Relaxed structures: TlF

In TlF, every Tl atom was replaced by In or Cs. Each began in the structure of TlF, and the atoms and the lattice relaxed within its symmetry.

TlF (Fm-3m), unstable to distortion according to a learned potential, relaxed in r2SCAN+rVV10 (our DFT code):
{"group": "Fm-3m", "cell": {"a": 5.512}, "sites": [["F", "4b", 0, 0, 0.5], ["Tl", "4a", 0, 0, 0]]}

TlF (Fm-3m), unstable to distortion according to a learned potential, relaxed in rVV10 (our DFT code):
{"group": "Fm-3m", "cell": {"a": 5.594}, "sites": [["F", "4b", 0, 0, 0.5], ["Tl", "4a", 0, 0, 0]]}

TlF (Fm-3m), unstable to distortion according to a learned potential, relaxed in LDA (ABINIT):
{"group": "Fm-3m", "cell": {"a": 5.404}, "sites": [["F", "4b", 0, 0, 0.5], ["Tl", "4a", 0, 0, 0]]}

InF (Fm-3m), unstable to distortion according to a learned potential, relaxed in r2SCAN+rVV10 (our DFT code):
{"group": "Fm-3m", "cell": {"a": 5.439}, "sites": [["F", "4b", 0, 0, 0.5], ["In", "4a", 0, 0, 0]]}

InF (Fm-3m), unstable to distortion according to a learned potential, relaxed in rVV10 (our DFT code):
{"group": "Fm-3m", "cell": {"a": 5.525}, "sites": [["F", "4b", 0, 0, 0.5], ["In", "4a", 0, 0, 0]]}

InF (Fm-3m), unstable to distortion according to a learned potential, relaxed in LDA (ABINIT):
{"group": "Fm-3m", "cell": {"a": 5.325}, "sites": [["F", "4b", 0, 0, 0.5], ["In", "4a", 0, 0, 0]]}

CsF (Fm-3m), relaxed in r2SCAN+rVV10 (our DFT code):
{"group": "Fm-3m", "cell": {"a": 5.949}, "sites": [["Cs", "4a", 0, 0, 0], ["F", "4b", 0, 0, 0.5]]}

CsF (Fm-3m), relaxed in rVV10 (our DFT code):
{"group": "Fm-3m", "cell": {"a": 5.984}, "sites": [["Cs", "4a", 0, 0, 0], ["F", "4b", 0, 0, 0.5]]}

CsF (Fm-3m), held on the lattice of TlF, relaxed in r2SCAN+rVV10 (our DFT code):
{"group": "Fm-3m", "cell": {"a": 5.513}, "sites": [["Cs", "4a", 0, 0, 0], ["F", "4b", 0, 0, 0.5]]}

CsF (Fm-3m), held on the lattice of TlF, relaxed in rVV10 (our DFT code):
{"group": "Fm-3m", "cell": {"a": 5.594}, "sites": [["Cs", "4a", 0, 0, 0], ["F", "4b", 0, 0, 0.5]]}

CsF (Fm-3m), held on the lattice of TlF, relaxed in LDA (ABINIT):
{"group": "Fm-3m", "cell": {"a": 5.404}, "sites": [["Cs", "4a", 0, 0, 0], ["F", "4b", 0, 0, 0.5]]}
